Relaxed structures: La4SbTe2Se

In La4SbTe2Se, a fraction x of the Se atoms was replaced by S. Every composition used one cell of 16 atoms with 2 of these sites, and the atoms and the lattice relaxed.

La4SbTe2Se (P2/m), relaxed in r2SCAN:
{"group": "P2/m", "cell": {"a": 7.832, "b": 4.527, "c": 7.911, "beta": 109.31}, "sites": [["La", "2m", 0.2635, 0, 0.769], ["La", "2n", 0.253, 0.5, 0.2366], ["Sb", "1a", 0, 0, 0], ["Se", "1e", 0.5, 0.5, 0], ["Te", "1f", 0, 0.5, 0.5], ["Te", "1g", 0.5, 0, 0.5]]}

La4SbTe2Se (P2/m), relaxed in PBEsol:
{"group": "P2/m", "cell": {"a": 7.714, "b": 4.455, "c": 7.781, "beta": 109.32}, "sites": [["La", "2m", 0.264, 0, 0.7678], ["La", "2n", 0.2545, 0.5, 0.2383], ["Sb", "1a", 0, 0, 0], ["Se", "1e", 0.5, 0.5, 0], ["Te", "1f", 0, 0.5, 0.5], ["Te", "1g", 0.5, 0, 0.5]]}

La8Sb2Te4SeS (C2/m), relaxed in PBEsol:
{"group": "C2/m", "cell": {"a": 15.358, "b": 8.863, "c": 8.944, "beta": 124.91}, "sites": [["La", "4i", 0.2363, 0.5, 0.233], ["La", "4i", 0.242, 0, 0.2384], ["La", "8j", 0.0018, 0.2561, 0.7725], ["S", "2b", 0, 0.5, 0], ["Sb", "4e", 0.25, 0.25, 0], ["Se", "2a", 0, 0, 0], ["Te", "2c", 0, 0, 0.5], ["Te", "2d", 0, 0.5, 0.5], ["Te", "4f", 0.25, 0.25, 0.5]]}

La4SbTe2S (P2/m), relaxed in r2SCAN:
{"group": "P2/m", "cell": {"a": 7.762, "b": 4.477, "c": 7.883, "beta": 109.15}, "sites": [["La", "2m", 0.2728, 0, 0.7777], ["La", "2n", 0.2589, 0.5, 0.2317], ["S", "1e", 0.5, 0.5, 0], ["Sb", "1a", 0, 0, 0], ["Te", "1f", 0, 0.5, 0.5], ["Te", "1g", 0.5, 0, 0.5]]}

La4SbTe2S (P2/m), relaxed in PBEsol:
{"group": "P2/m", "cell": {"a": 7.649, "b": 4.4, "c": 7.756, "beta": 109.09}, "sites": [["La", "2m", 0.2732, 0, 0.7765], ["La", "2n", 0.2602, 0.5, 0.2333], ["S", "1e", 0.5, 0.5, 0], ["Sb", "1a", 0, 0, 0], ["Te", "1f", 0, 0.5, 0.5], ["Te", "1g", 0.5, 0, 0.5]]}
